Relaxed structures from a DFT study of interstitial W in AlF3 (R-3c)

They can include metastable forms and reference structures, such as a clean host or a free molecule. Learned potentials proposed many of the starting structures, and made any amorphous part.

A periodic cell (16 Al, 48 F and 1 W atoms, charge +1, net moment 1 μB), relaxed in DD-RSH-CAM:
65
Lattice="-4.884 -8.4593 0 -9.768 0 0 -4.884 -2.8198 -8.323" pbc="T T T"
F -9.463 -9.845 -7.352
F -6.885 -5.655 -7.429
F -8.824 -3.91 -7.441
F -11.173 -3.269 -7.361
F -6.319 -3.114 -7.433
F -16.006 -8.02 -7.345
F -11.115 -7.992 -7.334
F -13.575 -7.522 -7.338
F -11.939 -5.631 -7.338
F -14.352 -9.898 -7.215
F -8.676 -7.469 -7.218
F -13.612 -3.776 -7.207
Al -7.358 -4.214 -6.647
Al -9.804 -8.492 -6.261
Al -14.66 -8.401 -6.258
Al -12.152 -4.253 -6.258
F -10.942 -9.497 -5.288
F -14.955 -6.909 -5.284
F -10.69 -4.746 -5.304
F -15.741 -9.312 -5.197
F -8.471 -8.982 -5.211
F -12.389 -2.858 -5.201
F -13.306 -8.61 -5.113
F -10.296 -7.222 -5.11
F -13.001 -5.314 -5.101
F -8.392 -5.848 -4.977
F -5.408 -4.426 -5.022
F -8.093 -2.476 -5.035
Al -17.091 -9.87 -4.197
W -7.311 -4.229 -4.232
Al -12.287 -9.649 -4.144
Al -9.893 -5.823 -4.14
Al -14.418 -5.67 -4.13
F -6.36 -6.009 -3.276
F -9.337 -4.184 -3.288
F -6.283 -2.504 -3.287
F -7.128 -8.438 -3.154
F -11.07 -2.306 -3.153
F -3.792 -1.952 -3.167
F -11.749 -8.405 -3.071
F -13.616 -6.771 -3.068
F -11.261 -5.97 -3.083
F -8.897 -6.658 -2.879
F -4.431 -4.368 -2.904
F -8.644 -1.675 -2.917
Al -7.357 -7.078 -2.071
Al -9.774 -2.78 -2.075
Al -4.847 -2.835 -2.08
Al -12.208 -7.043 -2.022
F -5.869 -7.504 -1.193
F -10.882 -3.851 -1.19
F -5.228 -1.329 -1.207
F -7.541 -5.642 -1.077
F -5.993 -3.713 -1.083
F -8.434 -3.337 -1.086
F -13.193 -8.094 -1.012
F -10.806 -7.369 -1.019
F -12.621 -5.662 -1.017
F -3.535 -3.209 -0.959
F -10.09 -1.453 -0.956
F -8.341 -8.022 -0.947
Al -14.603 -8.447 -0.033
Al -9.813 -8.42 -0.045
Al -12.222 -4.269 -0.036
Al -7.324 -4.231 -0.022

A periodic cell (16 Al, 48 F and 1 W atoms, charge -4), relaxed in DD-RSH-CAM:
65
Lattice="-4.884 -8.4593 0 -9.768 0 0 -4.884 -2.8198 -8.323" pbc="T T T"
Al -9.836 -2.868 -8.32
F -12.269 -9.512 -7.668
F -6.328 -3.557 -7.602
F -8.646 -7.761 -7.55
F -12.258 -5.628 -7.422
F -11.257 -3.294 -7.434
F -14.608 -9.874 -7.337
F -9.833 -9.905 -7.268
F -16.093 -7.97 -7.265
F -13.771 -7.405 -7.304
F -8.784 -3.727 -7.155
F -13.641 -3.622 -7.197
F -10.947 -7.553 -7.054
F -7.334 -5.734 -7.13
Al -14.644 -8.412 -6.313
Al -9.757 -8.406 -6.295
Al -12.166 -4.299 -6.301
Al -7.314 -4.185 -6.276
F -10.768 -4.855 -5.621
F -8.396 -9.265 -5.523
F -5.761 -4.604 -5.473
F -7.277 -2.624 -5.48
F -15.667 -9.425 -5.285
F -13.302 -8.88 -5.271
F -14.964 -7.039 -5.172
F -13.214 -5.237 -5.214
F -10.869 -9.119 -5.114
F -9.381 -7.127 -5.128
F -12.28 -2.931 -5.145
F -8.131 -4.785 -4.912
Al -17.041 -9.825 -4.254
Al -14.616 -5.567 -4.261
Al -12.197 -9.824 -4.248
F -7.255 -8.291 -3.582
F -8.706 -2.117 -3.525
Al -9.409 -6.879 -3.361
F -11.18 -6.472 -3.314
F -6.248 -5.683 -3.34
F -4.45 -4.152 -3.252
F -6.141 -2.36 -3.297
F -10.158 -4.192 -3.171
F -3.676 -1.957 -3.212
F -13.651 -6.521 -3.087
F -12.328 -8.578 -3.021
F -9.798 -8.446 -3.034
F -11.08 -2.035 -3.024
W -8.145 -4.91 -2.734
Al -9.733 -2.878 -2.156
Al -4.789 -2.767 -2.176
Al -12.267 -7.068 -2.116
F -12.238 -5.515 -1.25
F -5.995 -7.528 -1.159
F -7.413 -2.002 -1.23
F -9.756 -1.322 -1.187
F -10.943 -7.589 -1.065
F -5.721 -3.736 -1.109
F -3.414 -3.255 -1.127
Al -7.574 -6.534 -1
F -5.02 -1.468 -1.017
F -8.437 -8.11 -0.915
F -13.34 -7.702 -0.89
F -10.845 -3.445 -0.818
Al -7.523 -3.641 -0.655
Al -4.946 -8.433 -0.06
Al -12.188 -4.206 -0.04

A periodic cell (16 Al, 48 F and 1 W atoms, charge +1, net moment 3 μB), relaxed in DD-RSH-CAM:
65
Lattice="-4.884 -8.4593 0 -9.768 0 0 -4.884 -2.8198 -8.323" pbc="T T T"
Al -7.348 -6.969 -8.297
F -13.607 -7.511 -7.381
F -8.908 -3.854 -7.375
F -11.224 -3.287 -7.386
F -6.233 -3.194 -7.411
F -9.413 -9.867 -7.306
F -14.491 -9.838 -7.274
F -11.139 -8.055 -7.314
F -16.059 -7.911 -7.267
F -8.727 -7.434 -7.255
F -11.932 -5.67 -7.3
F -7.071 -5.507 -7.288
F -13.611 -3.83 -7.207
Al -7.461 -3.916 -6.494
Al -9.757 -8.485 -6.272
Al -14.688 -8.374 -6.267
Al -12.162 -4.27 -6.246
F -7.797 -2.197 -5.761
F -14.965 -6.907 -5.284
F -10.712 -4.747 -5.264
F -10.764 -9.468 -5.178
F -15.7 -9.319 -5.154
F -8.381 -8.907 -5.225
F -10.286 -7.202 -5.153
F -12.397 -2.841 -5.232
F -13.3 -8.536 -5.144
F -13.066 -5.273 -5.083
F -8.395 -5.807 -4.945
F -5.569 -4.512 -4.948
Al -12.276 -9.677 -4.328
Al -12.203 -1.423 -4.196
Al -9.907 -5.872 -4.129
Al -14.45 -5.721 -4.092
W -7.379 -4.293 -4.059
F -6.315 -2.583 -3.284
F -8.677 -1.873 -3.25
F -9.368 -4.273 -3.21
F -11.103 -2.387 -3.155
F -3.836 -1.968 -3.221
F -11.851 -8.492 -3.089
F -7.121 -8.536 -3.062
F -13.582 -6.777 -3.055
F -6.207 -6.236 -3.138
F -11.261 -6.018 -3.094
F -8.861 -6.718 -2.893
F -4.473 -4.379 -2.9
Al -9.769 -2.788 -2.096
Al -4.846 -2.834 -2.08
Al -7.326 -7.137 -2.022
Al -12.209 -7.049 -2.015
F -5.234 -1.336 -1.214
F -5.872 -7.523 -1.083
F -10.789 -7.4 -1.087
F -7.545 -5.645 -1.093
F -10.848 -3.746 -1.072
F -8.379 -3.305 -1.138
F -9.969 -1.393 -1.078
F -13.164 -8.061 -0.966
F -12.533 -5.608 -1.004
F -5.964 -3.728 -1.048
F -3.512 -3.165 -0.993
F -8.343 -8.029 -0.892
Al -9.855 -8.42 -0.049
Al -7.316 -4.25 -0.017
Al -9.682 -0.002 -0.007

A periodic cell (16 Al and 48 F atoms), relaxed in DD-RSH-CAM:
64
Lattice="-4.884 -8.4593 0 -9.768 0 0 -4.884 -2.8198 -8.323" pbc="T T T"
Al -12.224 -7.039 -8.322
F -9.533 -9.853 -7.288
F -14.402 -9.835 -7.312
F -11.135 -7.956 -7.27
F -16.015 -7.947 -7.264
F -13.574 -7.492 -7.265
F -8.692 -7.52 -7.286
F -11.956 -5.607 -7.312
F -7.098 -5.616 -7.299
F -13.577 -3.727 -7.271
F -8.699 -3.722 -7.263
F -11.138 -3.261 -7.27
F -6.256 -3.285 -7.289
Al -14.664 -8.447 -6.24
Al -9.781 -8.449 -6.242
Al -12.224 -4.218 -6.243
Al -7.341 -4.218 -6.241
F -15.754 -9.401 -5.215
F -10.868 -9.379 -5.196
F -13.311 -8.94 -5.216
F -8.424 -8.94 -5.216
F -14.929 -7.059 -5.168
F -10.029 -7.044 -5.194
F -13.308 -5.175 -5.216
F -8.425 -5.153 -5.199
F -10.87 -4.711 -5.215
F -5.982 -4.714 -5.223
F -12.487 -2.827 -5.175
F -7.586 -2.816 -5.189
Al -12.223 -9.858 -4.161
Al -7.339 -9.858 -4.161
Al -9.781 -5.628 -4.162
Al -4.899 -5.628 -4.162
F -4.632 -4.196 -3.154
F -11.979 -8.439 -3.132
F -7.074 -8.429 -3.147
F -13.579 -6.538 -3.102
F -8.693 -6.547 -3.11
F -11.136 -6.106 -3.124
F -6.253 -6.081 -3.107
F -9.533 -4.212 -3.131
F -11.139 -2.315 -3.104
F -6.253 -2.314 -3.105
F -8.696 -1.875 -3.125
F -3.809 -1.853 -3.107
Al -12.224 -7.038 -2.08
Al -7.339 -7.036 -2.08
Al -9.78 -2.808 -2.08
Al -4.898 -2.809 -2.081
F -8.426 -7.994 -1.054
F -10.868 -7.54 -1.059
F -5.987 -7.529 -1.051
F -5.986 -3.764 -1.054
F -8.426 -3.3 -1.053
F -3.545 -3.31 -1.058
F -13.312 -7.968 -1.035
F -12.46 -5.64 -1.024
F -7.609 -5.646 -1.013
F -10.869 -3.739 -1.038
F -10.03 -1.404 -1.03
F -5.159 -1.424 -1.008
Al -9.782 -8.448 0.001
Al -4.898 -8.447 0.001
Al -2.455 -4.218 0.001

A periodic cell (16 Al, 48 F and 1 W atoms, charge +5, net moment 1 μB), relaxed in HSE06:
65
Lattice="-4.884 -8.4593 0 -9.768 0 0 -4.884 -2.8198 -8.323" pbc="T T T"
Al -9.857 -2.822 -8.32
Al -12.091 -7.126 -8.18
Al -7.364 -7.14 -8.225
F -9.639 -9.633 -7.635
F -12.18 -5.466 -7.618
F -13.723 -7.405 -7.463
F -6.371 -3.097 -7.512
F -8.866 -4.107 -7.42
F -11.203 -3.156 -7.258
F -14.209 -9.928 -7.188
F -16.167 -8.212 -7.232
F -6.75 -5.716 -7.248
F -8.741 -7.277 -7.105
F -13.702 -3.48 -6.965
F -11.203 -7.818 -6.873
Al -7.333 -4.218 -6.692
Al -9.681 -8.54 -6.274
Al -14.71 -8.42 -6.302
Al -12.207 -4.209 -6.276
F -8.31 -9.27 -5.489
F -10.758 -5.1 -5.501
F -8.063 -3.037 -5.435
F -10.849 -9.729 -5.298
F -13.215 -8.438 -5.263
F -13.227 -5.312 -5.288
F -15.16 -6.874 -5.172
F -15.547 -9.399 -5.064
F -6.197 -4.287 -5.117
F -8.303 -5.326 -4.918
F -12.152 -3.042 -4.906
F -9.939 -7.477 -4.815
Al -12.119 -9.244 -4.299
Al -17.05 -9.857 -4.178
Al -9.996 -5.896 -4.146
Al -14.396 -5.717 -4.114
W -7.608 -3.874 -3.731
F -9.616 -3.97 -3.512
F -8.308 -1.938 -3.463
F -7.292 -8.182 -3.393
F -11.371 -5.881 -3.092
F -6.578 -5.41 -3.115
F -4.363 -4.337 -3.058
F -6.175 -2.757 -3.135
F -3.819 -1.849 -3.133
F -11.613 -8.346 -2.992
F -13.662 -6.853 -3.043
F -8.883 -6.315 -2.779
F -11.084 -2.016 -2.834
Al -7.45 -7.171 -1.96
Al -12.215 -6.978 -1.907
Al -9.988 -2.889 -1.888
Al -4.693 -2.846 -1.941
F -8.211 -3.596 -1.791
F -5.854 -7.738 -1.402
F -5.359 -1.399 -1.138
F -13.111 -8.182 -0.99
F -8.391 -8.225 -0.99
F -10.755 -7.253 -0.957
F -12.793 -5.627 -0.954
F -10.779 -4.109 -1.034
F -5.797 -3.889 -0.922
F -3.297 -3.119 -0.942
F -7.407 -5.822 -0.789
F -9.718 -1.666 -0.745
Al -14.575 -8.417 -0.046

A periodic cell (16 Al, 48 F and 1 W atoms, charge +4, net moment 2 μB), relaxed in HSE06:
65
Lattice="-4.884 -8.4593 0 -9.768 0 0 -4.884 -2.8198 -8.323" pbc="T T T"
Al -14.716 -11.259 -8.307
Al -19.482 -11.242 -8.301
Al -17.055 -7.108 -8.314
Al -12.137 -7.14 -8.273
F -11.942 -5.586 -7.479
F -13.679 -7.371 -7.404
F -9.311 -9.836 -7.335
F -16.094 -8.165 -7.3
F -6.765 -5.678 -7.276
F -8.836 -3.952 -7.26
F -11.245 -3.145 -7.312
F -6.352 -3.059 -7.285
F -14.208 -9.899 -7.229
F -11.172 -8.129 -7.229
F -8.726 -7.33 -7.236
F -13.737 -3.847 -7.157
Al -7.322 -4.247 -6.545
Al -9.713 -8.506 -6.273
Al -14.683 -8.425 -6.292
Al -12.222 -4.218 -6.299
F -10.748 -4.751 -5.36
F -10.825 -9.592 -5.215
F -15.619 -9.454 -5.161
F -8.34 -8.846 -5.229
F -13.22 -8.592 -5.25
F -10.213 -7.197 -5.154
F -15.107 -6.929 -5.218
F -13.166 -5.329 -5.212
F -12.522 -2.872 -5.161
F -8.192 -5.258 -5.096
F -7.877 -2.796 -5.066
F -6.058 -4.396 -5.02
Al -17.091 -9.858 -4.206
Al -12.261 -9.558 -4.218
Al -10.026 -5.823 -4.182
Al -14.433 -5.738 -4.122
W -7.451 -4.122 -3.582
F -9.441 -4.185 -3.373
F -6.986 -8.391 -3.172
F -11.699 -8.413 -3.065
F -8.793 -6.549 -3.076
F -11.343 -5.927 -3.088
F -6.393 -5.818 -3.057
F -4.466 -4.276 -3.102
F -6.325 -2.574 -3.129
F -11.211 -2.401 -3.086
F -3.881 -1.792 -3.14
F -8.736 -1.677 -3.131
F -13.679 -6.837 -3.033
Al -9.873 -2.7 -2.053
Al -7.38 -7.181 -1.979
Al -12.219 -7.059 -1.957
Al -4.71 -2.812 -1.968
F -8.16 -3.465 -1.641
F -5.858 -7.465 -1.107
F -10.692 -3.923 -1.081
F -5.833 -3.919 -1.051
F -5.316 -1.422 -1.053
F -13.15 -8.197 -0.984
F -8.361 -8.213 -0.991
F -10.737 -7.317 -1.026
F -7.681 -5.731 -0.985
F -12.694 -5.636 -1.016
F -3.315 -3.118 -0.986
F -10.101 -1.455 -0.907

A periodic cell (16 Al, 48 F and 1 W atoms, net moment 2 μB), relaxed in HSE06:
65
Lattice="-4.884 -8.4593 0 -9.768 0 0 -4.884 -2.8198 -8.323" pbc="T T T"
Al -14.586 -11.262 -8.315
Al -12.048 -7.199 -8.213
Al -7.343 -7.082 -8.22
F -11.169 -3.218 -7.351
F -9.435 -10.004 -7.338
F -8.806 -7.465 -7.328
F -13.577 -7.429 -7.257
F -13.418 -4.289 -7.257
F -14.221 -9.884 -7.246
F -11.194 -8.3 -7.18
F -16.084 -8.138 -7.179
F -11.553 -5.804 -7.153
F -6.98 -5.677 -7.154
F -8.756 -3.877 -7.194
F -6.434 -3.081 -7.113
Al -9.709 -8.56 -6.259
Al -14.585 -8.468 -6.211
Al -12.054 -4.323 -6.184
Al -7.341 -4.231 -6.124
F -13.074 -8.797 -5.275
F -8.24 -8.83 -5.32
F -12.583 -2.828 -5.31
F -14.969 -7.053 -5.186
F -10.052 -7.054 -5.186
F -5.802 -4.575 -5.226
F -10.607 -4.493 -5.225
F -10.612 -9.615 -5.145
F -15.571 -9.532 -5.14
F -13.072 -5.312 -5.088
F -8.237 -5.287 -5.051
F -7.706 -2.823 -5.052
Al -17.106 -9.879 -4.241
Al -12.058 -9.79 -4.18
Al -14.585 -5.641 -4.156
Al -9.701 -5.533 -4.096
F -6.979 -8.434 -3.21
F -11.551 -8.308 -3.211
F -6.316 -5.973 -3.191
F -11.194 -5.812 -3.195
F -11.31 -2.558 -3.241
F -3.871 -1.774 -3.174
F -13.577 -6.684 -3.111
F -4.452 -4.228 -3.117
F -8.533 -1.357 -3.103
F -8.806 -6.655 -3.046
F -9.425 -4.112 -3.03
F -6.283 -2.434 -3.018
Al -12.044 -6.907 -2.158
Al -7.344 -7.026 -2.147
Al -4.818 -2.846 -2.052
Al -10.303 -2.611 -1.841
F -5.879 -7.325 -1.192
F -12.979 -7.869 -1.081
F -10.633 -7.32 -1.075
F -12.528 -5.572 -1.062
F -8.293 -8.083 -1.019
F -7.65 -5.708 -0.992
F -5.749 -3.965 -0.968
F -8.097 -3.408 -0.957
F -3.408 -3.199 -1.022
W -8.33 -1.411 -1.02
F -5.224 -1.413 -1.024
F -1.677 -1.402 -1.011
F -10.763 -3.947 -0.848
Al -0.5 -0.155 -0.155

A periodic cell (16 Al, 48 F and 1 W atoms, charge -4), relaxed in HSE06:
65
Lattice="-4.884 -8.4593 0 -9.768 0 0 -4.884 -2.8198 -8.323" pbc="T T T"
F -12.231 -9.516 -7.694
F -8.728 -7.651 -7.579
F -6.366 -3.527 -7.632
F -11.306 -3.208 -7.454
F -13.817 -7.34 -7.353
F -12.187 -5.615 -7.444
F -14.511 -9.915 -7.278
F -9.789 -9.884 -7.278
F -16.148 -8.114 -7.303
F -8.814 -3.857 -7.21
F -13.681 -3.67 -7.173
F -7.197 -5.784 -7.057
F -11.047 -7.567 -6.938
Al -14.644 -8.403 -6.317
Al -9.751 -8.384 -6.278
Al -12.145 -4.293 -6.299
Al -7.308 -4.186 -6.285
F -8.299 -9.194 -5.57
F -10.696 -4.803 -5.638
F -7.411 -2.588 -5.541
F -5.711 -4.477 -5.427
F -13.229 -8.729 -5.263
F -15.587 -9.465 -5.218
F -15.077 -6.998 -5.228
F -13.154 -5.33 -5.216
F -10.785 -9.232 -5.082
F -9.376 -7.08 -5.124
F -12.317 -2.94 -5.12
F -8.112 -4.82 -4.911
Al -12.207 -9.83 -4.251
Al -14.594 -5.566 -4.266
Al -17.034 -9.807 -4.223
F -8.795 -2.052 -3.572
F -7.209 -8.257 -3.533
F -11.241 -6.427 -3.381
Al -9.432 -6.829 -3.335
F -6.221 -5.629 -3.3
F -6.207 -2.505 -3.314
F -3.77 -1.917 -3.262
F -10.147 -4.199 -3.212
F -4.313 -4.202 -3.193
F -13.716 -6.649 -3.109
F -12.271 -8.627 -2.963
F -9.821 -8.41 -3.021
F -11.163 -2.095 -2.952
W -8.133 -4.919 -2.755
Al -9.684 -2.888 -2.15
Al -4.798 -2.797 -2.163
Al -12.272 -7.058 -2.125
F -12.357 -5.455 -1.317
F -7.543 -2.091 -1.269
F -5.934 -7.478 -1.216
F -9.809 -1.313 -1.199
F -10.884 -7.442 -1.051
F -5.681 -3.808 -1.057
F -3.362 -3.095 -1.08
F -5.166 -1.452 -1.06
Al -7.573 -6.548 -1.047
F -8.386 -8.192 -0.942
F -13.266 -7.741 -0.843
F -10.777 -3.512 -0.789
Al -7.569 -3.755 -0.614
Al -4.94 -8.427 -0.068
Al -12.185 -4.198 -0.041
Al -4.946 -0.048 -0.013

A periodic cell (16 Al, 48 F and 1 W atoms, charge -3, net moment 1 μB), relaxed in HSE06:
65
Lattice="-4.884 -8.4593 0 -9.768 0 0 -4.884 -2.8198 -8.323" pbc="T T T"
Al -14.662 -11.219 -8.305
Al -7.349 -7.033 -8.282
Al -12.197 -6.902 -8.123
F -8.717 -3.754 -7.354
F -14.286 -9.74 -7.301
F -8.767 -7.475 -7.297
F -6.944 -5.649 -7.267
F -13.576 -3.884 -7.269
F -6.279 -3.315 -7.323
F -9.398 -9.928 -7.185
F -16.098 -8.08 -7.223
F -11.19 -8.069 -7.196
F -11.178 -3.103 -7.232
F -13.676 -7.15 -7.067
F -11.562 -5.597 -7.098
Al -9.763 -8.475 -6.202
Al -14.656 -8.38 -6.2
Al -12.195 -4.188 -6.201
Al -7.368 -4.217 -6.154
F -8.703 -5.356 -5.746
F -7.732 -2.404 -5.637
F -5.594 -4.689 -5.48
F -15.632 -9.541 -5.204
F -8.283 -8.838 -5.245
F -13.216 -8.628 -5.187
F -10.26 -7.055 -5.233
F -13.105 -5.342 -5.154
F -12.687 -2.785 -5.218
F -10.746 -9.485 -5.13
F -15.146 -7.087 -5.078
F -10.847 -4.398 -5.082
F -7.381 -4.114 -4.343
Al -12.244 -9.836 -4.227
Al -14.593 -5.608 -4.172
Al -9.802 -5.606 -4.178
Al -12.166 -1.449 -4.152
F -8.78 -1.817 -3.31
F -7.019 -8.474 -3.173
F -11.362 -6.047 -3.199
F -4.399 -4.147 -3.165
F -11.158 -2.518 -3.165
F -12.026 -8.508 -3.059
F -9.672 -8.279 -3.142
F -13.669 -6.696 -3.084
F -6.271 -2.366 -3.105
F -3.739 -1.896 -3.057
F -6.079 -5.792 -3.022
W -8.04 -5.003 -2.658
Al -8.37 -7.345 -2.639
Al -9.668 -3.076 -2.174
Al -12.251 -7.05 -2.07
Al -4.89 -2.797 -2.059
F -10.068 -1.48 -1.143
F -8.386 -8.119 -1.009
F -10.834 -7.37 -0.994
F -5.816 -7.424 -0.98
F -12.626 -5.621 -1.02
F -5.92 -3.885 -1.048
F -10.855 -3.838 -0.96
F -3.531 -3.179 -0.963
F -5.326 -1.414 -0.984
F -13.166 -8.089 -0.94
F -8.116 -2.829 -0.696
F -7.874 -5.484 -0.619
Al -9.807 -0.05 -0.062

A periodic cell (16 Al, 48 F and 1 W atoms, charge -1, net moment 1 μB), relaxed in HSE06:
65
Lattice="-4.884 -8.4593 0 -9.768 0 0 -4.884 -2.8198 -8.323" pbc="T T T"
Al -17.003 -7.199 -8.279
Al -12.215 -7.131 -8.266
F -14.257 -9.978 -7.273
F -16.048 -8.289 -7.266
F -13.628 -7.508 -7.268
F -6.28 -3.245 -7.342
F -9.353 -9.932 -7.239
F -11.165 -8.164 -7.238
F -8.686 -7.484 -7.249
F -6.709 -5.828 -7.192
F -11.804 -5.702 -7.241
F -8.555 -4.223 -7.164
F -13.651 -3.911 -7.237
F -11.344 -3.041 -7.128
Al -14.612 -8.543 -6.222
Al -9.71 -8.51 -6.225
Al -7.163 -4.354 -6.189
Al -12.219 -4.279 -6.197
F -8.215 -8.85 -5.285
F -13.123 -5.459 -5.258
F -10.692 -4.617 -5.267
F -15.559 -9.633 -5.182
F -10.715 -9.539 -5.167
F -13.168 -8.874 -5.231
F -15.022 -7.101 -5.221
F -10.092 -7.085 -5.212
F -5.717 -4.572 -5.249
F -7.645 -2.875 -5.246
F -8.177 -5.363 -5.085
F -12.597 -2.903 -5.097
Al -16.996 -9.874 -4.184
Al -9.709 -5.671 -4.186
Al -14.524 -5.62 -4.152
Al -7.297 -1.465 -4.189
F -11.794 -8.478 -3.16
F -6.717 -8.366 -3.23
F -13.653 -6.854 -3.191
F -11.198 -6.014 -3.219
F -6.252 -5.889 -3.193
F -9.354 -4.26 -3.152
F -4.24 -4.345 -3.198
F -6.335 -2.538 -3.181
F -8.737 -1.836 -3.156
F -8.696 -6.706 -3.14
F -11.155 -2.474 -3.071
F -3.68 -1.513 -3.143
Al -12.244 -7.036 -2.159
Al -7.173 -6.96 -2.181
Al -9.741 -2.884 -2.072
Al -5.74 -2.223 -1.527
F -8.136 -7.861 -1.089
F -5.791 -7.365 -1.078
F -10.841 -7.206 -1.08
F -12.629 -5.685 -1.071
F -7.655 -5.621 -1.084
F -10.128 -1.441 -1.052
F -13.262 -7.985 -1.032
F -10.733 -3.987 -1.04
F -5.998 -3.904 -1.004
F -8.441 -3.355 -0.986
F -3.341 -3.421 -0.956
F -7.112 -1.425 -0.992
W -3.62 -1.429 -1.02
Al -10.144 -8.419 -0.045
Al -9.727 -0.017 -0.012

A periodic cell (16 Al, 48 F and 1 W atoms, charge -2, net moment 2 μB), relaxed in HSE06:
65
Lattice="-4.884 -8.4593 0 -9.768 0 0 -4.884 -2.8198 -8.323" pbc="T T T"
Al -14.672 -11.232 -8.269
Al -7.344 -7.028 -8.28
Al -12.196 -6.929 -8.117
F -6.3 -3.31 -7.354
F -14.277 -9.753 -7.287
F -8.774 -7.461 -7.296
F -6.951 -5.634 -7.281
F -13.603 -3.912 -7.311
F -8.771 -3.788 -7.272
F -9.405 -9.929 -7.196
F -16.087 -8.07 -7.225
F -11.201 -8.086 -7.206
F -11.602 -5.578 -7.157
F -11.218 -3.085 -7.243
F -13.662 -7.159 -7.07
Al -9.759 -8.475 -6.211
Al -14.656 -8.386 -6.196
Al -12.225 -4.182 -6.231
Al -7.346 -4.207 -6.144
F -8.601 -5.419 -5.629
F -7.683 -2.422 -5.619
F -5.644 -4.664 -5.457
F -15.637 -9.553 -5.214
F -8.276 -8.822 -5.245
F -13.221 -8.646 -5.178
F -10.268 -7.037 -5.239
F -13.12 -5.328 -5.172
F -12.715 -2.796 -5.235
F -10.728 -9.463 -5.115
F -15.136 -7.077 -5.087
F -10.837 -4.411 -5.133
Al -12.226 -9.822 -4.216
Al -14.591 -5.604 -4.176
Al -9.85 -5.599 -4.2
F -7.412 -4.079 -4.246
Al -12.176 -1.469 -4.185
F -8.76 -1.833 -3.288
F -6.963 -8.5 -3.182
F -11.314 -6.011 -3.161
F -4.428 -4.143 -3.166
F -11.169 -2.546 -3.197
F -11.997 -8.478 -3.067
F -9.61 -8.199 -3.136
F -13.645 -6.665 -3.087
F -6.113 -5.823 -3.061
F -6.26 -2.335 -3.083
F -3.738 -1.876 -3.062
Al -8.243 -7.424 -2.572
W -8.06 -4.98 -2.626
Al -9.718 -3.014 -2.172
Al -12.243 -7.042 -2.056
Al -4.883 -2.793 -2.052
F -10.082 -1.469 -1.166
F -13.175 -8.087 -0.953
F -8.361 -8.127 -0.954
F -10.804 -7.363 -0.997
F -5.843 -7.417 -1.01
F -12.615 -5.622 -1.008
F -5.926 -3.893 -1.039
F -10.842 -3.841 -0.971
F -3.52 -3.183 -0.976
F -5.308 -1.409 -0.971
F -8.164 -2.954 -0.819
F -7.936 -5.499 -0.644
Al -0.054 -0.031 -0.074

A periodic cell (16 Al, 48 F and 1 W atoms, charge +5, net moment 1 μB), relaxed in DD-RSH-CAM:
65
Lattice="-4.884 -8.4593 0 -9.768 0 0 -4.884 -2.8198 -8.323" pbc="T T T"
Al -7.377 -7.143 -8.232
Al -12.082 -7.147 -8.142
F -9.627 -9.705 -7.531
F -12.161 -5.536 -7.52
F -6.279 -3.199 -7.476
F -13.684 -7.447 -7.426
F -8.824 -4.021 -7.445
F -16.123 -8.133 -7.259
F -11.161 -3.258 -7.322
F -14.32 -9.925 -7.19
F -6.858 -5.729 -7.224
F -8.724 -7.384 -7.134
F -13.618 -3.517 -7.084
F -11.169 -7.875 -6.91
Al -7.339 -4.218 -6.706
Al -14.724 -8.417 -6.311
Al -12.18 -4.195 -6.293
Al -9.683 -8.55 -6.247
F -8.363 -9.219 -5.378
F -10.779 -5.05 -5.438
F -7.928 -3.096 -5.436
F -10.85 -9.667 -5.251
F -13.257 -8.531 -5.289
F -13.231 -5.18 -5.265
F -15.065 -6.86 -5.193
F -15.625 -9.303 -5.083
F -6.172 -4.402 -5.001
F -12.139 -2.955 -5.02
F -9.957 -7.404 -4.881
F -8.313 -5.311 -4.891
Al -12.152 -9.243 -4.31
Al -17.054 -9.851 -4.164
Al -14.378 -5.677 -4.154
Al -9.982 -5.876 -4.145
W -7.592 -3.915 -3.706
F -9.581 -4.009 -3.494
F -8.263 -1.989 -3.529
F -7.288 -8.245 -3.281
F -13.616 -6.771 -3.089
F -11.319 -5.918 -3.08
F -6.18 -2.789 -3.102
F -3.757 -1.964 -3.118
F -11.7 -8.336 -3.02
F -6.677 -5.453 -3.034
F -4.456 -4.375 -3.018
F -11.029 -2.069 -2.933
F -8.888 -6.356 -2.814
Al -7.457 -7.124 -1.949
Al -12.216 -6.967 -1.94
Al -9.978 -2.87 -1.912
Al -4.715 -2.87 -1.942
F -8.232 -3.547 -1.828
F -5.901 -7.671 -1.31
F -5.267 -1.394 -1.167
F -13.181 -8.089 -1.041
F -8.411 -8.115 -0.956
F -10.805 -7.332 -0.986
F -12.707 -5.626 -0.969
F -10.814 -3.992 -1.013
F -5.864 -3.844 -0.911
F -3.379 -3.192 -0.913
F -9.725 -1.594 -0.855
F -7.454 -5.769 -0.797
Al -14.566 -8.407 -0.057
Al -9.854 -8.453 -0.025
